Crystal record: BaMgSe2O6 (R-3)

BaMgSe2O6 was modelled from BaSrSe2O6 (R-3) by replacing Sr by Mg.

Method
The DFT code relaxed the cell in HSE06, with the DFT code's soft PAW datasets, plane waves to 420 eV, Gaussian smearing of 0.02 eV, and energies, forces and stresses corrected to twice the k-points along each axis by r2SCAN's change. A copy was also relaxed with r2SCAN and the machine-learned potential SevenNet-0+D3(BJ).

Computing times, on virtual CPUs of a shared Intel Xeon server
Method | k-points | One run
HSE06 | 4×4×4 | 76 s on 2 CPUs
r2SCAN | 5×5×5 | 73 s on 1 CPU
r2SCAN+D3(BJ) | 5×5×5 | 56 s on 1 CPU
r2SCANh+SOC | 3×3×3 | 3.4 min on 4 CPUs
SevenNet-0+D3(BJ) | n/a | under 1 s on 1 CPU
One run is the wall time to compute the 10-atom cell from scratch, at fixed geometry with those k-points, plus any analysis of its bands, orbitals and charges, which differs between methods. Semilocal runs correct the energies, forces and stresses of HSE06 and r2SCANh+SOC for a coarse k-mesh, and a single run's time leaves them out.

Structure
The crystal is trigonal (R-3). Its primitive cell in POSCAR format:
BaMgSe2O6
1.0
-1.5721 2.723 -5.8532
3.1442 0 -5.8532
-1.5721 -2.723 -5.8532
O Se Mg Ba
6 2 1 1
Direct
0.0765 0.5424 0.6607
0.9235 0.4576 0.3393
0.5424 0.6607 0.0765
0.4576 0.3393 0.9235
0.6607 0.0765 0.5424
0.3393 0.9235 0.4576
0.8009 0.8009 0.8009
0.1991 0.1991 0.1991
0.5 0.5 0.5
0 0 0

Ba has 6 O at 2.91 Å; Mg has 6 O at 2.12 Å; Se has 3 O at 1.69 Å.

Properties
Band gap (eV): HSE06 gives 5.79, r2SCAN gives 4.75
Formation energy (eV/atom): HSE06 gives −1.780, r2SCAN gives −1.901, SevenNet-0+D3(BJ) gives −1.859
Volume per atom (Å³): HSE06 gives 15.03, r2SCAN gives 14.91, SevenNet-0+D3(BJ) gives 15.19
Bulk modulus (GPa): SevenNet-0+D3(BJ) gives 58
Harmonic-mean electron mass (m_e): r2SCAN gives 1.657
Harmonic-mean hole mass (m_e): r2SCAN gives 3.49

In HSE06 the gap is indirect.

Stability
At 0 K, HSE06 finds no imaginary vibration at the zone centre.